Tetragonal KNa2SbI6 from first principles

This crystal was modelled from LiAg2SbI6 (P4/m; itself made from CsSnI3 by substitution) by replacing Ag by Na, then replacing Li by K.

Method
PBE: plane-wave DFT (VASP), gave the structure
HSE06@PBE: hybrid DFT (GPAW), at the PBE geometry
PET-MAD-S 1.6: machine-learned potential, relaxed for itself

Computing times, on virtual CPUs of a shared server
Method | k-points | One run
PBE (VASP) | 3×3×5 | not given
r2SCAN (VASP) | 3×3×5 | not given
HSE06@PBE (GPAW) | 2×2×3 | 2 min on 4 CPUs
PET-MAD-S 1.6 | n/a | under 1 s on 1 CPU
One run is the wall time to compute the 10-atom cell from scratch, at fixed geometry with those k-points, plus any analysis of its bands, orbitals and charges, which differs between methods.

A machine-learned potential finds that this structure, once disturbed, distorts and gains at least 101 meV per atom. Spin-orbit coupling is left out of the properties listed below, though the crystal holds I. The formation energy's elemental references include the I2 molecule.

Structure
The crystal is tetragonal (P4/m). Its primitive cell in POSCAR format:
KNa2SbI6
1.0
8.7696 0 0
0 8.7696 0
0 0 6.1661
K Na Sb I
1 2 1 6
Direct
0 0 0.5
0 0.5 0
0.5 0 0
0.5 0.5 0.5
0.82 0.6269 0.5
0.6269 0.18 0.5
0.5 0.5 0
0 0 0
0.18 0.3731 0.5
0.3731 0.82 0.5

K has 6 I at 3.08 to 3.63 Å; Na has 8 I at 3.64 to 4.38 Å; Sb has 6 I at 3.02 to 3.08 Å.

Properties
Property | Method and value
Band gap (eV) | PBE gives 0.28, HSE06@PBE gives 0.80
Formation energy (eV/atom) | PBE gives −0.904, PET-MAD-S 1.6 gives −1.062
Volume per atom (Å³) | PBE gives 47.42, PET-MAD-S 1.6 gives 45.24
Highest TO phonon at Γ (cm⁻¹) | PBE gives 235, PET-MAD-S 1.6 gives 242

Stability
At 0 K, PBE finds it unstable, with imaginary vibration at the zone centre (down to 68i cm⁻¹).